Crystal record: Tl2ZnHfS4 (C2/m)

Tl2ZnHfS4 was derived from Tl2ZnTiS4 (C2/m; itself made from TlBiSe2 by substitution) by replacing Ti by Hf.

How was it computed?
VASP relaxed the cell in PBE, with PBE PAW potentials (S, Zn, Hf_pv, Tl_d), a 450 eV cutoff, Gaussian smearing of 0.02 eV. That geometry also served for the hybrid HSE06 (VASP). A copy was also relaxed with the machine-learned potential MACE-MPA-0.

Computing times, on virtual CPUs of a shared server
Method | k-points | One run
PBE (VASP) | 7×7×4 | not given
r2SCAN (GPAW) | 7×7×4 | 31 min on 8 CPUs
HSE06 (VASP) | 4×4×2 | not given
MACE-MPA-0 | n/a | 1 s on 1 CPU
One run is the wall time to compute the 8-atom cell from scratch, at fixed geometry with those k-points, plus any analysis of its bands, orbitals and charges, which differs between methods.

A machine-learned potential finds that this structure, once disturbed, distorts and gains at least 11 meV per atom. The HSE06 k-mesh misses a band edge, which was reached by a step of 0.32 eV along the PBE bands. Spin-orbit coupling is left out of the properties listed below, though the crystal holds Tl. The formation energy's elemental references include the S8 molecule. In PBE, the conduction edge lies off the points of symmetry and was only roughly located, which at times puts the electron mass 10% or more off.

Where are the atoms?
Monoclinic, C2/m (No. 12), with a = 15.165 Å, b = 3.696 Å, c = 6.810 Å, β = 96.4°
S 4i (0.1026, 0, 0.397), 4i (0.4197, 0, 0.145)
Hf 2d (0, 1/2, 1/2)
Zn 2a (0, 0, 0)
Tl 4i (0.2327, 0, 0.762)

What is known of its stability?
At 0 K, MACE-MPA-0 finds it unstable, with imaginary vibration at the zone centre (down to 42i cm⁻¹).

What does the calculation predict?
Method | Band gap (eV) | Formation energy (eV/atom) | Volume per atom (Å³) | Harmonic-mean electron mass (m_e)
PBE | 1.05 | −0.861 | 23.71 | 0.678
HSE06 | 1.69 | n/a | n/a | n/a
MACE-MPA-0 | n/a | −0.878 | 23.93 | n/a

In PBE the gap is indirect; the valence edge is mainly S p; the conduction edge is mainly Hf d, Tl p and Zn s.